Relaxed structures from a DFT study of As on Al's site in Y3Al5O12 (Ia-3d)

They can include metastable forms and reference structures, such as a clean host or a free molecule. Learned potentials proposed many of the starting structures, and made any amorphous part.

A periodic cell (Al19AsO48Y12, charge +2), relaxed in DD-RSH-CAM:
80
Lattice="6.0052 6.0052 -6.0052 6.0052 6.0052 6.0052 6.0052 -6.0052 -6.0052" pbc="T T T"
O 11.678 0.509 -10.291
Al 10.497 -0.032 -9.017
O 13.214 2.4 -8.643
O 9.393 1.205 -8.448
Al 12.003 2.993 -7.497
O 8.392 3.36 -7.228
O 7.799 -0.344 -6.601
O 11.418 1.792 -6.351
O 12.603 4.21 -6.37
O 6.516 -4.284 -6.341
Al 8.999 -1.49 -6.015
Al 6.006 0 -6.007
Y 9.013 1.505 -6.017
Al 9.002 4.491 -6.04
Y 14.918 4.469 -6.023
O 6.569 1.809 -5.647
O 7.728 5.672 -5.498
O 10.217 -0.363 -5.416
O 13.822 6.366 -5.444
O 8.406 -2.636 -4.806
O 14.412 2.629 -4.8
O 9.571 3.387 -4.802
Y 6.022 -2.905 -4.469
Al 6.039 3.01 -4.493
Y 12.001 3.006 -4.503
O 6.37 -0.591 -4.212
O 12.372 0.563 -4.197
O 11.668 5.412 -4.215
O 8.635 1.207 -3.607
O 15.372 4.784 -3.622
O 9.376 7.207 -3.608
O 4.802 2.441 -3.388
O 7.227 3.62 -3.361
O 13.219 8.405 -3.378
Y 10.475 -0.015 -3.101
Al 3.004 -3.003 -3.004
Y 4.502 0.01 -3.008
Al 7.497 0.008 -2.994
Al 3.004 3.003 -3.005
Al 9.009 3.003 -3.005
Al 10.521 5.997 -3.015
Y 13.517 5.995 -3.001
Y 7.544 6.021 -2.908
O 4.799 -2.399 -2.629
O 10.79 2.385 -2.648
O 13.216 3.565 -2.622
O 8.643 -1.202 -2.401
O 2.647 1.222 -2.387
O 9.383 4.798 -2.402
O 6.351 0.593 -1.794
O 5.647 5.442 -1.812
O 11.648 6.596 -1.797
Y 6.016 2.999 -1.505
Al 11.979 2.995 -1.517
Y 11.996 8.912 -1.539
O 8.447 2.62 -1.207
O 3.606 3.378 -1.209
O 9.612 8.642 -1.204
O 4.197 -0.36 -0.564
O 7.802 6.369 -0.593
O 10.291 0.335 -0.511
O 11.449 4.195 -0.362
As 0.001 0 -0.001
Al 6.007 0 -0.002
Y 3.102 1.538 0.013
Al 9.017 1.515 0.031
Y 9.006 4.501 0.008
Al 6.007 6.005 -0.002
Al 9.02 7.496 0.007
O 6.6 4.213 0.343
O 11.503 10.289 0.332
O 5.416 1.796 0.362
O 10.219 6.349 0.592
O 9.627 2.646 1.22
Al 6.015 3.013 1.49
O 8.626 4.8 2.439
O 4.804 3.606 2.635
Al 3.004 3.003 3.001
Al 7.521 6.038 3.008
O 6.341 5.497 4.282

A periodic cell (Al19AsO48Y12, charge +1, net moment 1 μB), relaxed in DD-RSH-CAM:
80
Lattice="6.0052 6.0052 -6.0052 6.0052 6.0052 6.0052 6.0052 -6.0052 -6.0052" pbc="T T T"
O 11.652 0.608 -10.185
Al 10.492 -0.01 -8.976
O 13.223 2.415 -8.639
O 9.365 1.21 -8.411
Al 12.007 2.997 -7.503
O 8.412 3.372 -7.217
O 7.795 -0.364 -6.599
O 6.614 -4.177 -6.365
O 11.419 1.788 -6.371
O 12.606 4.208 -6.369
Al 9.003 -1.497 -6.012
Al 6.007 0 -6.007
Y 9.003 1.502 -6.015
Al 9.043 4.488 -6.018
Y 14.949 4.486 -6.026
O 6.597 1.785 -5.645
O 10.214 -0.362 -5.414
O 7.832 5.647 -5.399
O 13.796 6.369 -5.417
O 8.423 -2.634 -4.796
O 14.423 2.637 -4.8
O 9.607 3.36 -4.798
Y 6.025 -2.938 -4.481
Al 6.017 2.969 -4.488
Y 12.003 2.995 -4.511
O 6.37 -0.593 -4.21
O 12.373 0.59 -4.222
O 11.649 5.415 -4.219
O 8.643 1.208 -3.598
O 15.384 4.794 -3.601
O 9.379 7.217 -3.591
O 4.798 2.404 -3.36
O 7.217 3.6 -3.373
O 13.218 8.416 -3.369
Y 10.488 -0.019 -3.068
Al 3.004 -3.002 -3.004
Y 4.507 0.006 -2.998
Al 7.504 0.005 -2.998
Al 3.004 3.002 -3.005
Al 9.009 3.003 -3.005
Al 10.516 6.001 -3.011
Y 13.517 5.997 -3.014
Y 7.526 6.026 -2.941
O 4.799 -2.41 -2.637
O 10.803 2.407 -2.637
O 13.22 3.6 -2.65
O 8.64 -1.211 -2.417
O 2.636 1.21 -2.408
O 9.375 4.799 -2.411
O 6.37 0.592 -1.79
O 5.643 5.415 -1.787
O 11.652 6.598 -1.8
Y 6.017 3.011 -1.504
Al 12.001 3.036 -1.52
Y 11.993 8.945 -1.522
O 8.412 2.648 -1.211
O 3.596 3.366 -1.208
O 9.596 8.638 -1.213
O 4.222 -0.361 -0.592
O 10.185 0.36 -0.609
O 7.804 6.366 -0.596
O 11.422 4.22 -0.364
As 0.001 0 -0.001
Al 6.007 0 -0.002
Y 3.067 1.519 0.019
Al 8.976 1.52 0.009
Y 9.016 4.504 0.008
Al 6.006 6.006 -0.002
Al 9.015 7.501 0.002
O 5.413 1.799 0.359
O 6.598 4.217 0.361
O 11.403 10.183 0.357
O 10.224 6.369 0.589
O 9.606 2.635 1.208
Al 6.011 3.009 1.495
O 8.652 4.797 2.404
O 4.795 3.59 2.632
Al 3.004 3.003 3.001
Al 7.524 6.016 2.968
O 6.364 5.399 4.176

A periodic cell (Al19AsO48Y12), relaxed in DD-RSH-CAM:
80
Lattice="6.0052 6.0052 -6.0052 6.0052 6.0052 6.0052 6.0052 -6.0052 -6.0052" pbc="T T T"
O 11.645 0.713 -10.073
Al 10.495 0.018 -8.945
O 13.232 2.438 -8.642
O 9.339 1.217 -8.389
Al 12.006 3.003 -7.519
O 8.428 3.391 -7.212
O 7.787 -0.38 -6.603
O 6.699 -4.073 -6.383
O 11.418 1.789 -6.395
O 12.596 4.209 -6.375
Al 9.002 -1.502 -6.015
Al 12.008 0.005 -6.012
Y 8.986 1.503 -6.021
Al 9.075 4.496 -6.004
Y 14.97 4.496 -6.041
O 6.621 1.765 -5.651
O 10.207 -0.356 -5.425
O 13.772 6.371 -5.396
O 7.938 5.646 -5.319
O 8.434 -2.627 -4.792
O 14.423 2.646 -4.802
O 9.631 3.342 -4.802
Y 6.03 -2.959 -4.497
Al 5.989 2.935 -4.5
Y 12.004 2.992 -4.515
O 6.364 -0.584 -4.212
O 12.369 0.621 -4.248
O 11.625 5.421 -4.231
O 8.643 1.216 -3.601
O 15.396 4.812 -3.584
O 9.379 7.233 -3.583
O 7.199 3.584 -3.396
O 13.219 8.423 -3.374
O 4.792 2.378 -3.342
Y 10.49 -0.021 -3.054
Al 9.006 -2.998 -3.011
Y 4.502 0.01 -2.993
Al 7.509 0.006 -3.007
Al 9.004 3.009 -3.012
Al 15.012 3.008 -3.01
Y 7.517 6.04 -2.965
Al 10.502 6.008 -3.016
Y 13.506 6.005 -3.028
O 13.22 3.633 -2.675
O 4.793 -2.409 -2.649
O 10.809 2.432 -2.629
O 8.633 -1.219 -2.441
O 2.616 1.203 -2.433
O 9.366 4.8 -2.421
O 6.386 0.593 -1.792
O 5.642 5.393 -1.77
O 11.645 6.595 -1.808
Y 6.01 3.027 -1.507
Al 12.018 3.075 -1.523
Y 11.98 8.963 -1.523
O 8.378 2.675 -1.221
O 3.59 3.368 -1.218
O 9.575 8.638 -1.233
O 10.069 0.373 -0.717
O 4.24 -0.357 -0.625
O 7.803 6.372 -0.595
O 11.392 4.243 -0.368
Al 6.004 0.005 -0.009
As 12.013 0.009 -0.013
Y 3.049 1.519 0.02
Al 8.935 1.519 -0.022
Y 9.021 4.511 -0.003
Al 12.008 6.007 -0.008
Al 9.01 7.516 -0.006
O 5.416 1.806 0.352
O 6.593 4.226 0.376
O 11.302 10.066 0.353
O 10.225 6.392 0.582
O 9.58 2.624 1.189
Al 6.005 3.011 1.498
O 8.67 4.798 2.369
O 4.781 3.579 2.622
Al 7.517 6 2.926
Al 9.005 3.007 2.994
O 6.369 5.316 4.067
